Relaxed structures: LaYO3

One point defect at a time was put into LaYO3: Y vacancy; La vacancy; Y-on-La antisite. The perfect cell has 45 atoms. Its lattice was held, and the atoms relaxed.

A neutral Y vacancy in LaYO3 (P-6m2), 45-atom cell, spin-polarized, relaxed in r2SCAN:
{"group": "R32", "cell": {"a": 10.667, "c": 28.339}, "sites": [["La", "9d", 0, 0.694, 0], ["La", "18f", 0.0009, 0.6596, 0.8884], ["O", "9e", 0, 0.8453, 0.5], ["O", "18f", 0.0009, 0.8434, 0.1678], ["O", "18f", 0.001, 0.8287, 0.9364], ["O", "18f", 0.0025, 0.8421, 0.6115], ["O", "18f", 0.0042, 0.8434, 0.7215], ["Y", "6c", 0, 0, 0.1059], ["Y", "6c", 0, 0, 0.2213], ["Y", "6c", 0, 0, 0.3331], ["Y", "6c", 0, 0, 0.4438]]}

A neutral Y vacancy in LaYO3 (P-6m2), 45-atom cell, spin-polarized, relaxed in PBEsol:
{"group": "R32", "cell": {"a": 10.589, "c": 28.137}, "sites": [["La", "9e", 0, 0.6914, 0.5], ["La", "18f", 0.0014, 0.66, 0.3882], ["O", "9d", 0, 0.8452, 0], ["O", "18f", 0.0003, 0.828, 0.4365], ["O", "18f", 0.001, 0.8432, 0.6677], ["O", "18f", 0.0022, 0.8416, 0.1115], ["O", "18f", 0.0037, 0.8426, 0.2215], ["Y", "6c", 0, 0, 0.0563], ["Y", "6c", 0, 0, 0.1671], ["Y", "6c", 0, 0, 0.2787], ["Y", "6c", 0, 0, 0.3939]]}

A neutral La vacancy in LaYO3 (P-6m2), 45-atom cell, spin-polarized, relaxed in r2SCAN:
{"group": "R32", "cell": {"a": 10.667, "c": 28.339}, "sites": [["La", "6c", 0, 0, 0.0568], ["La", "6c", 0, 0, 0.1703], ["La", "6c", 0, 0, 0.2864], ["La", "6c", 0, 0, 0.4072], ["O", "9d", 0, 0.1709, 0], ["O", "18f", 0.001, 0.1767, 0.6642], ["O", "18f", 0.0029, 0.1741, 0.8877], ["O", "18f", 0.0029, 0.1921, 0.442], ["O", "18f", 0.0031, 0.1733, 0.7758], ["Y", "9e", 0, 0.3269, 0.5], ["Y", "18f", 0.0001, 0.3381, 0.6117]]}

A neutral La vacancy in LaYO3 (P-6m2), 45-atom cell, spin-polarized, relaxed in PBEsol (doubtful):
{"group": "R32", "cell": {"a": 10.589, "c": 28.137}, "sites": [["La", "6c", 0, 0, 0.0934], ["La", "6c", 0, 0, 0.214], ["La", "6c", 0, 0, 0.3298], ["La", "6c", 0, 0, 0.4432], ["O", "9e", 0, 0.1704, 0.5], ["O", "18f", 0.0009, 0.1763, 0.1642], ["O", "18f", 0.0026, 0.1727, 0.2759], ["O", "18f", 0.0027, 0.1738, 0.3877], ["O", "18f", 0.0028, 0.1917, 0.9418], ["Y", "9d", 0, 0.3265, 0], ["Y", "18f", 0.0002, 0.3381, 0.8883]]}

A neutral Y-on-La antisite in LaYO3 (P-6m2), 45-atom cell, relaxed in r2SCAN:
{"group": "R32", "cell": {"a": 10.667, "c": 28.339}, "sites": [["La", "6c", 0, 0, 0.0557], ["La", "6c", 0, 0, 0.1671], ["La", "6c", 0, 0, 0.2786], ["La", "6c", 0, 0, 0.3902], ["O", "9d", 0, 0.1748, 0], ["O", "18f", 0.0001, 0.1673, 0.5533], ["O", "18f", 0.0003, 0.1754, 0.6664], ["O", "18f", 0.0038, 0.1773, 0.2226], ["O", "18f", 0.0039, 0.1773, 0.1111], ["Y", "3b", 0, 0, 0.5], ["Y", "9e", 0, 0.3279, 0.5], ["Y", "18f", 0.0002, 0.3319, 0.611]]}

A neutral Y-on-La antisite in LaYO3 (P-6m2), 45-atom cell, relaxed in PBEsol:
{"group": "R32", "cell": {"a": 10.589, "c": 28.137}, "sites": [["La", "6c", 0, 0, 0.11], ["La", "6c", 0, 0, 0.2216], ["La", "6c", 0, 0, 0.333], ["La", "6c", 0, 0, 0.4443], ["O", "9e", 0, 0.1747, 0.5], ["O", "18f", 0.0001, 0.1673, 0.0534], ["O", "18f", 0.0003, 0.1752, 0.1665], ["O", "18f", 0.0037, 0.177, 0.7225], ["O", "18f", 0.0038, 0.177, 0.6111], ["Y", "3a", 0, 0, 0], ["Y", "9d", 0, 0.3281, 0], ["Y", "18f", 0.0002, 0.3318, 0.111]]}
